Mn2P2S3Te3 (Cm)

The starting structure is that of MnPS3 (C2/m), with 1/2 of the S replaced by Te in one ordered arrangement.

Method
rev-vdW-DF2: plane-wave DFT (VASP), gave the structure

Computing times, on virtual CPUs of a shared server
Method | k-points | One run
rev-vdW-DF2 (VASP) | 6×6×5 | 2.6 min on 16 CPUs
One run is the wall time to compute the 10-atom cell from scratch, at fixed geometry with those k-points, plus any analysis of its bands, orbitals and charges, which differs between methods.

The density of states is a broadened average over interpolated bands, and can be 20% or more from the value at the Fermi level itself. The formation energy's elemental references include antiferromagnetic fcc Mn, orthorhombic P and the S8 molecule. The spins were started parallel, and another order may lie lower.

Structure
data_Mn2P2S3Te3
_symmetry_space_group_name_H-M 'Cm'
_symmetry_Int_Tables_number 8
_cell_length_a 6.399
_cell_length_b 11.07
_cell_length_c 7.009
_cell_angle_alpha 90
_cell_angle_beta 107.52
_cell_angle_gamma 90
loop_
_atom_site_label
_atom_site_fract_x
_atom_site_fract_y
_atom_site_fract_z
P1 0.0638 0 0.1916
P2 0.9537 0 0.8563
S1 0.2663 0.3448 0.7611
S2 0.2285 0 0.755
Mn1 0.4832 0.1672 0.9508
Te1 0.2804 0.1939 0.2602
Te2 0.6941 0 0.2529

Properties
Property | rev-vdW-DF2
Formation energy (eV/atom) | −0.173
Spin moment per atom (μB) | 0.90
Volume per atom (Å³) | 23.67
Density of states at E_F (states/eV per atom) | 0.34

It has no band gap in rev-vdW-DF2, and the states at the Fermi level are mainly Mn d and Te p.